Computed properties of Zr2TiCo2Si3 (Cmc21)

This crystal was derived from Zr3Co2Si3 (Cmcm) by replacing 33.3% of the Zr by Ti in an ordered pattern.

Structure relaxed by r2SCAN in a DFT program. Relaxed separately: the hybrid HSE06, PBEsol and the machine-learned potential MACE-MPA-0.

Computing times, on virtual CPUs of a shared AMD EPYC server
Method | k-points | One run
r2SCAN | 10×10×3 | 4.5 min on 1 CPU
PBEsol | 10×10×3 | 2.5 min on 1 CPU
r2SCAN+rVV10 | 10×10×3 | 5.4 min on 2 CPUs
HSE06 | 10×10×3 | 2.2 min on 16 CPUs
HSE12s | 10×10×3 | 2.1 min on 16 CPUs
MACE-MPA-0 | n/a | under 1 s on 1 CPU
One run is the wall time to compute the 16-atom cell from scratch, at fixed geometry with those k-points, plus any analysis of its bands, orbitals and charges, which differs between methods.

The properties listed below are for a state with no moment on Co. HSE06 tends to make a metal's bands too wide and its moments too large, so a GGA is often nearer to measurement. The density of states is a broadened average over interpolated bands, and can be 20% or more from the value at the Fermi level itself.

{"space_group": "Cmc21 (No. 36)", "abc_angstrom": [3.755, 9.93, 12.682], "angles": [90, 90, 90], "sites": [["Si", "4a", 0, 0.158, 0.2564], ["Si", "4a", 0, 0.1044, 0.956], ["Si", "4a", 0, 0.114, 0.5387], ["Co", "4a", 0, 0.2805, 0.4183], ["Co", "4a", 0, 0.2742, 0.0783], ["Zr", "4a", 0, 0.1388, 0.7502], ["Ti", "4a", 0, 0.5769, 0.3866], ["Zr", "4a", 0, 0.5726, 0.1156]]}

At 0 K, MACE-MPA-0 finds no imaginary vibration in a supercell of 64 atoms. Its r2SCAN energy of mixing from Zr3Co2Si3 and Ti3Co2Si3 in the Cmcm structure is +14 meV/atom.

Property | r2SCAN | HSE06 | PBEsol | MACE-MPA-0
Formation energy (eV/atom) | −0.805 | −0.736 | −0.905 | −0.840
Volume per atom (Å³) | 14.78 | 14.62 | 14.54 | 14.90
Bulk modulus (GPa) | n/a | n/a | n/a | 165
Density of states within 0.4 eV of E_F (states/eV per atom) | 0.73 | 0.50 | 0.78 | n/a

It has no band gap in r2SCAN, and the states at the Fermi level are mainly Co d and Zr d. It has none in HSE06 or HSE12s either.